Relaxed structures: Sr3SiO

Biaxial strain was applied to Sr3SiO in the (001) plane. Positive strain is tensile. The atoms and the rest of the lattice relaxed, so that the only stress is the imposed one.

Sr3SiO (Pnma), relaxed in PBEsol (Quantum ESPRESSO):
{"group": "Pnma", "cell": {"a": 7.072, "b": 9.995, "c": 7.047}, "sites": [["O", "4a", 0, 0, 0], ["Si", "4c", 0.0251, 0.25, 0.4943], ["Sr", "4c", 0.0094, 0.75, 0.06], ["Sr", "8d", 0.2197, 0.5312, 0.7193]]}

Sr3SiO (Pnma), -2.4% biaxial strain in the (001) plane, relaxed in r2SCAN (VASP):
{"group": "Pnma", "cell": {"a": 6.981, "b": 9.866, "c": 7.241}, "sites": [["O", "4a", 0, 0, 0], ["Si", "4c", 0.0152, 0.25, 0.5016], ["Sr", "4c", 0.0056, 0.75, 0.0619], ["Sr", "8d", 0.2262, 0.5309, 0.7259]]}

Sr3SiO (Pnma), -2.4% biaxial strain in the (001) plane, relaxed in PBEsol (Quantum ESPRESSO):
{"group": "Pnma", "cell": {"a": 6.902, "b": 9.755, "c": 7.163}, "sites": [["O", "4a", 0, 0, 0], ["Si", "4c", 0.0152, 0.25, 0.5016], ["Sr", "4c", 0.0054, 0.75, 0.063], ["Sr", "8d", 0.2272, 0.5315, 0.7269]]}

Sr3SiO (Pnma), -1.2% biaxial strain in the (001) plane, relaxed in r2SCAN (VASP):
{"group": "Pnma", "cell": {"a": 7.067, "b": 9.987, "c": 7.186}, "sites": [["O", "4a", 0, 0, 0], ["Si", "4c", 0.0195, 0.25, 0.4984], ["Sr", "4c", 0.0074, 0.75, 0.0601], ["Sr", "8d", 0.2225, 0.5306, 0.7222]]}

Sr3SiO (Pnma), -1.2% biaxial strain in the (001) plane, relaxed in PBEsol (Quantum ESPRESSO):
{"group": "Pnma", "cell": {"a": 6.987, "b": 9.875, "c": 7.104}, "sites": [["O", "4a", 0, 0, 0], ["Si", "4c", 0.02, 0.25, 0.498], ["Sr", "4c", 0.0074, 0.75, 0.061], ["Sr", "8d", 0.2232, 0.5311, 0.7228]]}

Sr3SiO (Pnma), +1.2% biaxial strain in the (001) plane, relaxed in r2SCAN (VASP):
{"group": "Pnma", "cell": {"a": 7.238, "b": 10.23, "c": 7.077}, "sites": [["O", "4a", 0, 0, 0], ["Si", "4c", 0.0296, 0.25, 0.4909], ["Sr", "4c", 0.0113, 0.75, 0.0594], ["Sr", "8d", 0.2165, 0.5317, 0.7164]]}

Sr3SiO (Pnma), +1.2% biaxial strain in the (001) plane, relaxed in PBEsol (Quantum ESPRESSO):
{"group": "Pnma", "cell": {"a": 7.157, "b": 10.114, "c": 6.991}, "sites": [["O", "4a", 0, 0, 0], ["Si", "4c", 0.0305, 0.25, 0.4902], ["Sr", "4c", 0.0113, 0.75, 0.0598], ["Sr", "8d", 0.2166, 0.5319, 0.7164]]}

Sr3SiO (Pnma), +2.4% biaxial strain in the (001) plane, relaxed in r2SCAN (VASP):
{"group": "Pnma", "cell": {"a": 7.324, "b": 10.351, "c": 7.025}, "sites": [["O", "4a", 0, 0, 0], ["Si", "4c", 0.0351, 0.25, 0.487], ["Sr", "4c", 0.0132, 0.75, 0.0603], ["Sr", "8d", 0.2138, 0.533, 0.7142]]}

Sr3SiO (Pnma), +2.4% biaxial strain in the (001) plane, relaxed in PBEsol (Quantum ESPRESSO):
{"group": "Pnma", "cell": {"a": 7.241, "b": 10.234, "c": 6.937}, "sites": [["O", "4a", 0, 0, 0], ["Si", "4c", 0.0361, 0.25, 0.4861], ["Sr", "4c", 0.013, 0.75, 0.0604], ["Sr", "8d", 0.2137, 0.533, 0.714]]}

Sr3SiO (Pnma), +2.4% biaxial strain in the (001) plane, other dimensions held, relaxed in r2SCAN (VASP):
{"group": "Pnma", "cell": {"a": 7.324, "b": 10.351, "c": 7.131}, "sites": [["O", "4a", 0, 0, 0], ["Si", "4c", 0.0331, 0.25, 0.4895], ["Sr", "4c", 0.0129, 0.75, 0.0614], ["Sr", "8d", 0.2148, 0.533, 0.7152]]}

Sr3SiO (Pnma), +2.4% biaxial strain in the (001) plane, other dimensions held, relaxed in PBEsol (Quantum ESPRESSO):
{"group": "Pnma", "cell": {"a": 7.241, "b": 10.234, "c": 7.047}, "sites": [["O", "4a", 0, 0, 0], ["Si", "4c", 0.0338, 0.25, 0.4889], ["Sr", "4c", 0.0128, 0.75, 0.0613], ["Sr", "8d", 0.2149, 0.533, 0.7152]]}
